Relaxed structures: Li3Zn2SbO6

In Li3Zn2SbO6, every Zn atom was replaced by Ni, Cu or Hg. Each began in the structure of Li3Zn2SbO6, and the atoms and the lattice relaxed within its symmetry.

Li3Ni2SbO6 (C2/m), spin-polarized, relaxed in LDA (VASP):
{"group": "C2/m", "cell": {"a": 5.107, "b": 8.864, "c": 5.009, "beta": 109.44}, "sites": [["Li", "2d", 0, 0.5, 0.5], ["Li", "4h", 0, 0.1826, 0.5], ["Ni", "4g", 0, 0.3337, 0], ["O", "4i", 0.2498, 0.5, 0.2316], ["O", "8j", 0.2395, 0.1627, 0.2353], ["Sb", "2a", 0, 0, 0]]}

Li3Ni2SbO6 (C2/m), held on the lattice of Li3Zn2SbO6, spin-polarized, relaxed in LDA (VASP):
{"group": "C2/m", "cell": {"a": 5.194, "b": 8.954, "c": 5.096, "beta": 110.23}, "sites": [["Li", "2d", 0, 0.5, 0.5], ["Li", "4h", 0, 0.1824, 0.5], ["Ni", "4g", 0, 0.334, 0], ["O", "4i", 0.2479, 0, 0.7738], ["O", "8j", 0.2402, 0.1624, 0.2314], ["Sb", "2a", 0, 0, 0]]}
